Na2FeSe2O8 (C2/c)

The starting structure is that of Na2MnS2O8 (C2/c), with Mn replaced by Fe, and S replaced by Se.

VASP relaxed the atoms and the lattice in PBE+U, with PBE PAW potentials (O, Na_pv, Fe_pv, Se), a 520 eV cutoff, Gaussian smearing of 0.05 eV, U = 5.3 eV on Fe d and 4×4×3 k-points along the computed cell's own vectors. r2SCAN was run once at that geometry, with no U, from the same starting spins. The spins are collinear and spin–orbit coupling is left out, so no moment has an orbital part. An atom's moment is the part within a sphere round it, so the atoms' moments needn't add up to the cell's. In a test, such moments on V to Ni lay typically 0.2 to 0.4 μB from measured ordered moments. In a test, a search of spin orders like the one below ended with antiparallel spins for three in four known antiferromagnets, and with parallel ones for seven in eight ferromagnets.

Computing times, on virtual CPUs of a shared Intel Xeon server
Method | k-points | Work | Runs | Total CPU time
PBE+U (VASP) | 4×4×3 | 1 cell of 26 atoms, relaxed | 12 | 6.5 h
r2SCAN (VASP) | 4×4×3 | 1 cell of 26 atoms, fixed geometry | 1 | 1.7 h
A total includes any relaxation, mostly from another method's geometry, and further runs for band edges, spin states, other properties or references, whose cells and meshes can differ.

The PBE+U formation energy is against the pure elements, each relaxed by the same method but with no U on Fe. It includes the fitted corrections of Wang et al. (2021) that the Materials Project uses: −0.687 eV for each O and −2.256 eV for each Fe. In a test on known compounds, such values lay typically 0.05 eV per atom from measured enthalpies, and over 0.18 in one case of ten. It doesn't show whether the crystal is stable against other compounds.

The crystal is monoclinic (C2/c). Its 26-atom cell in fractional coordinates:
a, b, c = 6.787, 6.787, 9.507 Å; α, β, γ = 112.1°, 112.1°, 77.82°
O 0.0476 0.2532 0.302
O 0.2532 0.0476 0.802
O 0.7468 0.9524 0.198
O 0.9524 0.7468 0.698
O 0.0542 0.2512 0.0145
O 0.2512 0.0542 0.5145
O 0.7488 0.9458 0.4855
O 0.9458 0.7488 0.9855
O 0.5255 0.2765 0.364
O 0.2765 0.5255 0.864
O 0.7235 0.4745 0.136
O 0.4745 0.7235 0.636
O 0.1291 0.608 0.2807
O 0.608 0.1291 0.7807
O 0.392 0.8709 0.2193
O 0.8709 0.392 0.7193
Na 0.409 0.3148 0.0451
Na 0.6852 0.591 0.4549
Na 0.3148 0.409 0.5451
Na 0.591 0.6852 0.9549
Fe 0.9083 0.0917 0.75
Fe 0.0917 0.9083 0.25
Se 0.6047 0.0173 0.323
Se 0.0173 0.6047 0.823
Se 0.9827 0.3953 0.177
Se 0.3953 0.9827 0.677

Spin moments in μB, in the same order of atoms:
PBE+U: −0.01 0.01 −0.01 0.01 0.01 −0.01 0.01 −0.01 0.00 0.00 0.00 0.00 −0.01 0.01 −0.01 0.01 0.00 0.00 0.00 0.00 3.76 −3.76 0.00 0.00 0.00 0.00
r2SCAN: 0.03 −0.03 0.03 −0.03 −0.02 0.02 −0.02 0.02 0.00 0.00 0.00 0.00 0.03 −0.03 0.03 −0.03 0.00 0.00 0.00 0.00 −3.68 3.68 0.00 0.00 0.00 0.00

Net spin moment of the 26-atom cell: PBE+U gives 0.00 μB, r2SCAN gives 0.01 μB
Formation energy: PBE+U gives −1.558 eV/atom
Volume: PBE+U gives 14.41 Å³ per atom

In PBE+U the state given has antiparallel spins that cancel, and a gap at the computed k-points. Its spins started with sizes of 5 μB on Fe. The crystal was first relaxed from a start with parallel spins, and one other pattern of signs was then tried at that geometry. That lay 1 meV per atom of Fe below the first state, so it was relaxed in its turn and is the one given. The first had parallel spins, with a net moment of 8.00 μB for this cell. So small a difference leaves the true order open. The relaxation kept the symmetry of the atoms and their starting spins. Any distortions of under 0.02 Å were then averaged out.